Relaxed structures: MoVC2

In MoVC2, every V atom was replaced by Ti or W. Each began in the structure of MoVC2, and the atoms and the lattice relaxed within its symmetry.

MoVC2 (R-3m), relaxed in r2SCAN (VASP):
{"group": "R-3m", "cell": {"a": 3.008, "c": 14.81}, "sites": [["C", "6c", 0, 0, 0.2544], ["Mo", "3b", 0, 0, 0.5], ["V", "3a", 0, 0, 0]]}

MoVC2 (R-3m), relaxed in optB88-vdW (CP2K):
{"group": "R-3m", "cell": {"a": 3.017, "c": 14.848}, "sites": [["C", "6c", 0, 0, 0.2544], ["Mo", "3b", 0, 0, 0.5], ["V", "3a", 0, 0, 0]]}

MoTiC2 (R-3m), relaxed in r2SCAN (VASP):
{"group": "R-3m", "cell": {"a": 3.055, "c": 15.149}, "sites": [["C", "6c", 0, 0, 0.2511], ["Mo", "3b", 0, 0, 0.5], ["Ti", "3a", 0, 0, 0]]}

MoTiC2 (R-3m), relaxed in optB88-vdW (CP2K):
{"group": "R-3m", "cell": {"a": 3.059, "c": 15.169}, "sites": [["C", "6c", 0, 0, 0.2515], ["Mo", "3b", 0, 0, 0.5], ["Ti", "3a", 0, 0, 0]]}

MoWC2 (R-3m), unstable to distortion according to a learned potential, relaxed in r2SCAN (VASP):
{"group": "R-3m", "cell": {"a": 3.092, "c": 15.108}, "sites": [["C", "6c", 0, 0, 0.2514], ["Mo", "3b", 0, 0, 0.5], ["W", "3a", 0, 0, 0]]}

MoWC2 (R-3m), unstable to distortion according to a learned potential, relaxed in optB88-vdW (CP2K):
{"group": "R-3m", "cell": {"a": 3.097, "c": 15.145}, "sites": [["C", "6c", 0, 0, 0.2518], ["Mo", "3b", 0, 0, 0.5], ["W", "3a", 0, 0, 0]]}

MoTiC2 (R-3m), held on the lattice of MoVC2, relaxed in r2SCAN (VASP):
{"group": "R-3m", "cell": {"a": 3.008, "c": 14.808}, "sites": [["C", "6c", 0, 0, 0.2516], ["Mo", "3b", 0, 0, 0.5], ["Ti", "3a", 0, 0, 0]]}

MoTiC2 (R-3m), held on the lattice of MoVC2, relaxed in PBEsol (VASP):
{"group": "R-3m", "cell": {"a": 2.988, "c": 14.695}, "sites": [["C", "6c", 0, 0, 0.2517], ["Mo", "3b", 0, 0, 0.5], ["Ti", "3a", 0, 0, 0]]}

MoTiC2 (R-3m), held on the lattice of MoVC2, relaxed in optB88-vdW (CP2K):
{"group": "R-3m", "cell": {"a": 3.017, "c": 14.847}, "sites": [["C", "6c", 0, 0, 0.2518], ["Mo", "3b", 0, 0, 0.5], ["Ti", "3a", 0, 0, 0]]}
